Computed properties of CaAg2Te2 (P-3m1)

The starting structure is a calculated one from the Alexandria database (agm002331202).

VASP relaxed the cell in r2SCAN, with PBE PAW potentials (Ca_sv, Ag, Te), a 450 eV cutoff, Gaussian smearing of 0.02 eV. That geometry also served for the hybrid HSE06 (VASP).

Computing times, on virtual CPUs of a shared Intel Xeon server
Method | k-points | One run
r2SCAN (VASP) | 6×6×3 | not given
SCAN (GPAW) | 6×6×3 | 1.7 min on 2 CPUs
SCAN+rVV10 (VASP) | 6×6×3 | not given
r2SCAN50 (VASP) | 4×4×2 | not given
HSE06 (VASP) | 4×4×2 | not given
One run is the wall time to compute the 5-atom cell from scratch, at fixed geometry with those k-points, plus any analysis of its bands, orbitals and charges, which differs between methods.

Spin-orbit coupling is left out of the gap, though the crystal holds Te. A mobility here is the drift mobility that phonons alone allow, with no impurities, defects or alloy disorder; a Hall mobility can be 0.6 to 2 times that. It is from the Boltzmann equation at the r2SCAN geometry, with bands fitted to a separate HSE06 run and spin–orbit coupling added. The phonons and couplings are PBEsol's, as the program for them takes no meta-GGA. The phonons are adjusted to match the speeds of sound and zone-centre vibrations of r2SCAN (VASP), and PBEsol's permittivity is lowered by a rule tuned to measured ones. In tests with r2SCAN the mobility was 0.7 to 1.2 times the highest measured one for the purest crystals (Si, Ge, GaAs and InP). Across 33 crystals this ratio was typically 1.3, as it was with PBEsol, and between 0.8 and 5 in four cases out of five. A change of under about 10% can be numerical.

The crystal is trigonal (P-3m1). Its primitive cell in POSCAR format:
CaAg2Te2
1.0
4.5856 0 0
-2.2928 3.9713 0
0 0 7.5867
Ca Ag Te
1 2 2
Direct
0 0 0
0.3333 0.6667 0.3912
0.6667 0.3333 0.6088
0.3333 0.6667 0.7665
0.6667 0.3333 0.2335

Property | Method and value
Band gap (eV) | r2SCAN gives 1.44, HSE06 gives 1.79
Formation energy (eV/atom) | r2SCAN gives −0.815
Volume per atom (Å³) | r2SCAN gives 27.63
Electron mobility at 300 K (mean over directions), in cm²/(V s) | r2SCAN gives 455

In r2SCAN the gap is direct; the valence edge is mainly Te p and Ag d; the conduction edge is mainly Te s and Ag s. r2SCAN50 typically makes a semiconductor's gap 2.2 eV too wide. The hybrid r2SCAN50 in the program VASP disagrees on the band gap, giving 4.12 eV. All-electron WC in the program Elk disagrees on the band gap, giving 0.78 eV.

At 0 K, r2SCAN finds no imaginary vibration at the zone centre.